Relaxed structures from a DFT study of La on Ge's site in Ge (Fd-3m)

They can include metastable forms and reference structures, such as a clean host or a free molecule. Learned potentials proposed many of the starting structures, and made any amorphous part.

A periodic cell (Ge53La, charge -1), relaxed in HSE06:
54
Lattice="8.5147 -8.5147 0 8.5147 0 8.5147 0 -8.5147 8.5147" pbc="T T T"
La 8.869 -7.273 1.739
Ge 2.294 -0.823 1.923
Ge 5.087 -3.623 2.071
Ge 6.912 -5.43 3.117
Ge 9.338 -10.641 3.45
Ge 3.585 -4.965 3.522
Ge 6.342 -7.846 3.613
Ge 7.9 -9.249 4.896
Ge 10.723 -6.435 4.923
Ge 2.159 -3.555 4.912
Ge 5.03 -0.687 4.933
Ge 4.908 -6.398 5.037
Ge 7.856 -3.413 5.089
Ge 9.303 -13.501 6.334
Ge 6.444 -10.651 6.313
Ge 12.103 -10.641 6.335
Ge 3.499 -7.813 6.431
Ge 9.26 -7.804 6.366
Ge 6.402 -4.949 6.397
Ge 7.872 -12.07 7.719
Ge 5.016 -9.235 7.73
Ge 13.542 -6.408 7.726
Ge 10.698 -3.558 7.74
Ge 10.687 -9.231 7.769
Ge 1.933 -6.564 7.825
Ge 7.835 -6.381 7.778
Ge 4.983 -3.525 7.802
Ge 8.045 -0.438 7.899
Ge 6.535 -13.578 9.139
Ge 12.019 -13.547 9.08
Ge 3.713 -10.765 9.142
Ge 15.008 -10.563 9.081
Ge 9.245 -10.647 9.191
Ge 6.409 -7.815 9.187
Ge 12.108 -7.787 9.186
Ge 9.27 -4.955 9.186
Ge 10.681 -12.086 10.572
Ge 7.83 -9.226 10.608
Ge 13.538 -9.233 10.564
Ge 4.961 -6.377 10.559
Ge 10.68 -6.377 10.603
Ge 7.837 -3.505 10.558
Ge 12.11 -16.389 11.982
Ge 14.941 -13.481 11.961
Ge 12.095 -10.64 12.014
Ge 9.252 -7.796 12.027
Ge 6.423 -10.643 12.053
Ge 9.313 -13.364 12.199
Ge 13.534 -12.068 13.394
Ge 10.677 -9.223 13.431
Ge 7.824 -6.362 13.422
Ge 12.128 -13.489 14.84
Ge 14.987 -16.35 14.875
Ge 9.279 -10.521 14.996

A periodic cell (Ge53La, charge +1), relaxed in DD-RSH-CAM:
54
Lattice="8.5147 -8.5147 0 8.5147 0 8.5147 0 -8.5147 8.5147" pbc="T T T"
La 9.077 -7.6 1.98
Ge 2.531 -1.103 2.036
Ge 5.148 -3.727 2.276
Ge 7.052 -5.627 2.581
Ge 9.276 -10.679 3.462
Ge 6.202 -7.778 3.582
Ge 3.5 -5.027 3.593
Ge 7.858 -9.166 4.834
Ge 10.588 -6.442 4.844
Ge 2.125 -3.559 4.978
Ge 4.994 -0.706 4.99
Ge 4.83 -6.423 5.117
Ge 7.836 -3.402 5.14
Ge 6.413 -10.617 6.223
Ge 9.271 -13.571 6.379
Ge 12.077 -10.656 6.373
Ge 9.215 -7.8 6.359
Ge 6.369 -4.958 6.38
Ge 3.431 -7.864 6.508
Ge 7.895 -11.976 7.634
Ge 13.41 -6.465 7.64
Ge 5.041 -9.252 7.739
Ge 10.648 -9.224 7.748
Ge 10.67 -3.629 7.741
Ge 7.797 -6.384 7.768
Ge 4.964 -3.553 7.813
Ge 1.868 -6.624 7.943
Ge 8.045 -0.442 7.976
Ge 6.411 -13.487 8.862
Ge 11.983 -13.57 9.077
Ge 3.844 -10.941 9.076
Ge 14.983 -10.571 9.075
Ge 9.227 -10.627 9.191
Ge 6.401 -7.82 9.199
Ge 12.05 -7.799 9.19
Ge 9.232 -4.986 9.199
Ge 10.665 -12.076 10.539
Ge 13.489 -9.249 10.535
Ge 4.947 -6.38 10.547
Ge 7.795 -3.53 10.547
Ge 7.822 -9.221 10.617
Ge 10.634 -6.404 10.616
Ge 12.109 -16.376 11.99
Ge 14.913 -13.496 11.969
Ge 12.058 -10.64 12.005
Ge 9.195 -13.288 12.123
Ge 6.45 -10.601 12.113
Ge 9.23 -7.814 12.063
Ge 13.496 -12.075 13.362
Ge 7.794 -6.376 13.429
Ge 10.654 -9.246 13.455
Ge 12.043 -13.506 14.741
Ge 15 -16.365 14.906
Ge 9.28 -10.52 15.046

A periodic cell (Ge53La, net moment 1 μB), relaxed in DD-RSH-CAM:
54
Lattice="8.5147 -8.5147 0 8.5147 0 8.5147 0 -8.5147 8.5147" pbc="T T T"
La 8.942 -7.489 1.908
Ge 2.416 -0.981 1.989
Ge 5.124 -3.708 2.146
Ge 6.97 -5.54 2.902
Ge 9.283 -10.661 3.452
Ge 3.532 -4.995 3.545
Ge 6.237 -7.842 3.625
Ge 7.864 -9.222 4.879
Ge 10.652 -6.451 4.889
Ge 2.124 -3.565 4.938
Ge 5.001 -0.706 4.944
Ge 4.832 -6.418 5.081
Ge 7.836 -3.41 5.095
Ge 6.415 -10.655 6.282
Ge 12.079 -10.654 6.34
Ge 9.281 -13.552 6.356
Ge 9.23 -7.814 6.364
Ge 6.376 -4.962 6.367
Ge 3.432 -7.84 6.486
Ge 7.87 -12.055 7.685
Ge 5.008 -9.251 7.731
Ge 13.483 -6.452 7.683
Ge 10.67 -3.596 7.731
Ge 10.66 -9.242 7.759
Ge 7.805 -6.389 7.764
Ge 4.966 -3.548 7.791
Ge 1.861 -6.607 7.915
Ge 8.035 -0.436 7.938
Ge 6.518 -13.611 9.026
Ge 11.99 -13.567 9.064
Ge 3.77 -10.87 9.104
Ge 14.988 -10.573 9.063
Ge 9.222 -10.651 9.186
Ge 6.394 -7.825 9.184
Ge 12.07 -7.8 9.182
Ge 9.24 -4.977 9.184
Ge 10.671 -12.087 10.545
Ge 13.504 -9.253 10.539
Ge 4.945 -6.382 10.542
Ge 7.802 -3.524 10.543
Ge 7.814 -9.231 10.606
Ge 10.646 -6.398 10.604
Ge 12.098 -16.379 11.978
Ge 14.917 -13.497 11.96
Ge 12.069 -10.648 12.01
Ge 9.23 -7.813 12.037
Ge 6.416 -10.638 12.062
Ge 9.271 -13.333 12.164
Ge 13.505 -12.084 13.379
Ge 10.653 -9.241 13.442
Ge 7.8 -6.38 13.422
Ge 12.083 -13.51 14.798
Ge 14.983 -16.377 14.879
Ge 9.258 -10.524 15.018

A periodic cell (Ge53La, charge -1), relaxed in DD-RSH-CAM:
54
Lattice="8.5147 -8.5147 0 8.5147 0 8.5147 0 -8.5147 8.5147" pbc="T T T"
La 8.876 -7.274 1.778
Ge 2.299 -0.828 1.902
Ge 5.095 -3.632 2.067
Ge 6.908 -5.424 3.128
Ge 9.341 -10.633 3.441
Ge 3.584 -4.96 3.522
Ge 6.338 -7.846 3.61
Ge 7.903 -9.245 4.89
Ge 10.721 -6.439 4.918
Ge 2.153 -3.552 4.911
Ge 5.028 -0.681 4.931
Ge 4.904 -6.396 5.039
Ge 7.853 -3.405 5.094
Ge 9.306 -13.506 6.338
Ge 6.447 -10.649 6.31
Ge 12.104 -10.641 6.333
Ge 3.491 -7.811 6.436
Ge 9.26 -7.804 6.367
Ge 6.399 -4.947 6.399
Ge 7.873 -12.072 7.718
Ge 5.018 -9.232 7.724
Ge 13.544 -6.41 7.726
Ge 10.694 -3.56 7.734
Ge 10.688 -9.233 7.769
Ge 1.913 -6.578 7.839
Ge 7.834 -6.381 7.779
Ge 4.981 -3.524 7.806
Ge 8.061 -0.416 7.92
Ge 6.553 -13.596 9.142
Ge 12.011 -13.556 9.069
Ge 3.724 -10.776 9.13
Ge 15.017 -10.556 9.069
Ge 9.244 -10.647 9.192
Ge 6.407 -7.814 9.188
Ge 12.107 -7.786 9.186
Ge 9.268 -4.954 9.187
Ge 10.681 -12.092 10.566
Ge 7.828 -9.226 10.61
Ge 13.542 -9.237 10.556
Ge 4.955 -6.376 10.556
Ge 10.679 -6.376 10.604
Ge 7.836 -3.499 10.555
Ge 12.102 -16.392 11.972
Ge 14.941 -13.48 11.957
Ge 12.095 -10.642 12.009
Ge 9.251 -7.795 12.03
Ge 6.418 -10.643 12.053
Ge 9.315 -13.357 12.205
Ge 13.534 -12.069 13.393
Ge 10.677 -9.226 13.429
Ge 7.822 -6.361 13.424
Ge 12.127 -13.492 14.837
Ge 14.994 -16.355 14.881
Ge 9.275 -10.509 15.006
